Relaxed structures: ZnTe

The amount of S in ZnTe was varied, by putting it in place of one Te atom in cells of 54, 32 and 16 atoms. In each cell the atoms and the lattice relaxed.

ZnTe (F-43m), relaxed in vdW-DF-cx (SIESTA):
{"group": "F-43m", "cell": {"a": 6.177}, "sites": [["Te", "4d", 0.25, 0.25, 0.75], ["Zn", "4b", 0, 0, 0.5]]}

S substituting for Te in ZnTe (F-43m), 3.7% S, relaxed in HSE06 (our DFT code):
{"group": "F-43m", "cell": {"a": 18.361}, "sites": [["S", "4a", 0, 0, 0], ["Te", "16e", 0.1665, 0.1665, 0.3335], ["Te", "16e", 0.1667, 0.1667, 0.6667], ["Te", "24f", 0, 0, 0.3331], ["Te", "48h", 0.0005, 0.1649, 0.1649], ["Zn", "4d", 0.25, 0.25, 0.75], ["Zn", "16e", 0.0765, 0.0765, 0.0765], ["Zn", "16e", 0.0831, 0.0831, 0.4169], ["Zn", "24g", 0.0833, 0.25, 0.25], ["Zn", "48h", 0.0835, 0.0835, 0.7504]]}

S substituting for Te in ZnTe (F-43m), 3.7% S, relaxed in PBEsol (Quantum ESPRESSO):
{"group": "F-43m", "cell": {"a": 18.129}, "sites": [["S", "4a", 0, 0, 0], ["Te", "16e", 0.1665, 0.1665, 0.6665], ["Te", "16e", 0.1667, 0.1667, 0.3333], ["Te", "24f", 0, 0, 0.333], ["Te", "48h", 0.0006, 0.1649, 0.8351], ["Zn", "4c", 0.25, 0.25, 0.25], ["Zn", "16e", 0.0762, 0.0762, 0.9238], ["Zn", "16e", 0.083, 0.083, 0.583], ["Zn", "24g", 0.0832, 0.25, 0.75], ["Zn", "48h", 0.0835, 0.2505, 0.4165]]}

S substituting for Te in ZnTe (F-43m), 3.7% S, relaxed in r2SCAN (our DFT code):
{"group": "F-43m", "cell": {"a": 18.266}, "sites": [["S", "4a", 0, 0, 0], ["Te", "16e", 0.1665, 0.1665, 0.3335], ["Te", "16e", 0.1667, 0.1667, 0.6667], ["Te", "24f", 0, 0, 0.3331], ["Te", "48h", 0.0004, 0.1649, 0.1649], ["Zn", "4d", 0.25, 0.25, 0.75], ["Zn", "16e", 0.0764, 0.0764, 0.0764], ["Zn", "16e", 0.0831, 0.0831, 0.4169], ["Zn", "24g", 0.0833, 0.25, 0.25], ["Zn", "48h", 0.0835, 0.0835, 0.7504]]}

S substituting for Te in ZnTe (F-43m), 3.7% S, relaxed in vdW-DF-cx (SIESTA):
{"group": "F-43m", "cell": {"a": 18.455}, "sites": [["S", "4b", 0, 0, 0.5], ["Te", "16e", 0.1664, 0.1664, 0.1664], ["Te", "16e", 0.1667, 0.1667, 0.8333], ["Te", "24f", 0, 0, 0.1671], ["Te", "48h", 0.0008, 0.1648, 0.3352], ["Zn", "4d", 0.25, 0.25, 0.75], ["Zn", "16e", 0.076, 0.076, 0.424], ["Zn", "16e", 0.0829, 0.0829, 0.0829], ["Zn", "24g", 0.0833, 0.25, 0.25], ["Zn", "48h", 0.0836, 0.0836, 0.7493]]}

S substituting for Te in ZnTe (F-43m), 6.25% S, relaxed in HSE06 (our DFT code):
{"group": "I-43m", "cell": {"a": 12.198}, "sites": [["S", "2a", 0, 0, 0], ["Te", "6b", 0, 0, 0.5], ["Te", "24g", 0.0004, 0.2468, 0.2468], ["Zn", "8c", 0.1142, 0.1142, 0.1142], ["Zn", "24g", 0.1252, 0.3735, 0.3735]]}

S substituting for Te in ZnTe (F-43m), 6.25% S, relaxed in PBEsol (Quantum ESPRESSO):
{"group": "I-43m", "cell": {"a": 12.043}, "sites": [["S", "2a", 0, 0, 0], ["Te", "6b", 0, 0, 0.5], ["Te", "24g", 0.0006, 0.2467, 0.7533], ["Zn", "8c", 0.1137, 0.1137, 0.8863], ["Zn", "24g", 0.1251, 0.3734, 0.6266]]}

S substituting for Te in ZnTe (F-43m), 6.25% S, relaxed in r2SCAN (our DFT code):
{"group": "I-43m", "cell": {"a": 12.135}, "sites": [["S", "2a", 0, 0, 0], ["Te", "6b", 0, 0, 0.5], ["Te", "24g", 0.0004, 0.2468, 0.7532], ["Zn", "8c", 0.114, 0.114, 0.886], ["Zn", "24g", 0.1251, 0.3734, 0.6266]]}

S substituting for Te in ZnTe (F-43m), 6.25% S, relaxed in vdW-DF-cx (SIESTA):
{"group": "I-43m", "cell": {"a": 12.261}, "sites": [["S", "2a", 0, 0, 0], ["Te", "6b", 0, 0, 0.5], ["Te", "24g", 0.0007, 0.2464, 0.7536], ["Zn", "8c", 0.1133, 0.1133, 0.8867], ["Zn", "24g", 0.1252, 0.3733, 0.6267]]}

S substituting for Te in ZnTe (F-43m), 12.5% S, relaxed in HSE06 (our DFT code):
{"group": "F-43m", "cell": {"a": 12.119}, "sites": [["S", "4b", 0, 0, 0.5], ["Te", "4a", 0, 0, 0], ["Te", "24g", 0.001, 0.25, 0.25], ["Zn", "16e", 0.1167, 0.1167, 0.3833], ["Zn", "16e", 0.1256, 0.1256, 0.8744]]}

S substituting for Te in ZnTe (F-43m), 12.5% S, relaxed in PBEsol (Quantum ESPRESSO):
{"group": "F-43m", "cell": {"a": 11.966}, "sites": [["S", "4d", 0.25, 0.25, 0.75], ["Te", "4c", 0.25, 0.25, 0.25], ["Te", "24f", 0, 0, 0.2513], ["Zn", "16e", 0.1244, 0.1244, 0.1244], ["Zn", "16e", 0.1337, 0.1337, 0.6337]]}

S substituting for Te in ZnTe (F-43m), 12.5% S, relaxed in r2SCAN (our DFT code):
{"group": "F-43m", "cell": {"a": 12.056}, "sites": [["S", "4d", 0.25, 0.25, 0.75], ["Te", "4c", 0.25, 0.25, 0.25], ["Te", "24f", 0, 0, 0.249], ["Zn", "16e", 0.1244, 0.1244, 0.3756], ["Zn", "16e", 0.1334, 0.1334, 0.8666]]}

S substituting for Te in ZnTe (F-43m), 12.5% S, relaxed in PBEsol+D3(BJ) (VASP):
{"group": "F-43m", "cell": {"a": 11.827}, "sites": [["S", "4d", 0.25, 0.25, 0.75], ["Te", "4c", 0.25, 0.25, 0.25], ["Te", "24f", 0, 0, 0.2516], ["Zn", "16e", 0.1243, 0.1243, 0.1243], ["Zn", "16e", 0.1338, 0.1338, 0.6338]]}

S substituting for Te in ZnTe (F-43m), 12.5% S, relaxed in vdW-DF-cx (SIESTA):
{"group": "F-43m", "cell": {"a": 12.175}, "sites": [["S", "4b", 0, 0, 0.5], ["Te", "4a", 0, 0, 0], ["Te", "24g", 0.0018, 0.25, 0.25], ["Zn", "16e", 0.1159, 0.1159, 0.3841], ["Zn", "16e", 0.1259, 0.1259, 0.8741]]}
